Trigonal Sn3SbO4F3 from first principles

This crystal was derived from Sn3PO4F3 (R3) by replacing P by Sb.

The geometry is from r2SCAN (our DFT code, 500 eV cutoff) under symmetry constraints. Single-point runs followed with the hybrid HSE06 (our DFT code). Values from PBEsol (our DFT code) follow a separate relaxation.

Computing times, on virtual CPUs of a shared AMD EPYC server
Method | k-points | One run
r2SCAN (our DFT code) | 6×6×6 | 1.9 min on 1 CPU
PBEsol (our DFT code) | 6×6×6 | 60 s on 1 CPU
r2SCAN+rVV10 (our DFT code) | 6×6×6 | 54 s on 1 CPU
DD-r2SCANH (our DFT code) | 4×4×4 | 2.3 min on 2 CPUs
HSE06 (our DFT code) | 4×4×4 | 78 s on 2 CPUs
One run is the wall time to compute the 11-atom cell from scratch, at fixed geometry with those k-points, plus any analysis of its bands, orbitals and charges, which differs between methods. One run of DD-r2SCANH (our DFT code) leaves out the run for its permittivity. Semilocal runs correct the energies, forces and stresses of HSE06 (our DFT code) for a coarse k-mesh, and a single run's time leaves them out.

The cell's proportions changed by 29% as it relaxed. A machine-learned potential finds that this structure, once disturbed, distorts and gains at least 20 meV per atom. Spin-orbit coupling is left out of the properties listed below, though the crystal holds Sb. The HSE06 k-mesh is coarse, which can put its gap about 0.05 eV off.

Property | r2SCAN | HSE06 | PBEsol
Band gap (eV) | 2.82 | 3.51 | 2.21
Formation energy (eV/atom) | −1.756 | n/a | −1.648
Volume per atom (Å³) | 17.91 | n/a | 17.77
Mean static permittivity | 17.6 | n/a | 25.0
Bulk modulus (GPa) | n/a | n/a | 17
Harmonic-mean electron mass (m_e) | n/a | 1.455 | 1.586

In r2SCAN the gap is indirect; the valence edge is mainly Sn s and O p. VdW-DF2 in the program VASP disagrees on the harmonic-mean electron mass, giving 2.144 m_e. The machine-learned potential SevenNet-0 disagrees on the volume per atom, giving 19.27 Å³.

At 0 K, r2SCAN finds no imaginary vibration at the zone centre.

Trigonal, R3 (No. 146, hexagonal axes), with a = 13.187 Å, c = 3.925 Å
O 3a (0, 0, 0.591), 9b (0.1673, 0.0856, 0.096)
F 9b (0.0749, 0.4534, 0.291)
Sb 3a (0, 0, 0.092)
Sn 9b (0.1960, 0.3958, 0.307)

Sn has 2 F at 2.08 to 2.28 and 2 O at 2.15 to 2.44 Å; Sb has 5 O at 1.91 to 1.97 Å.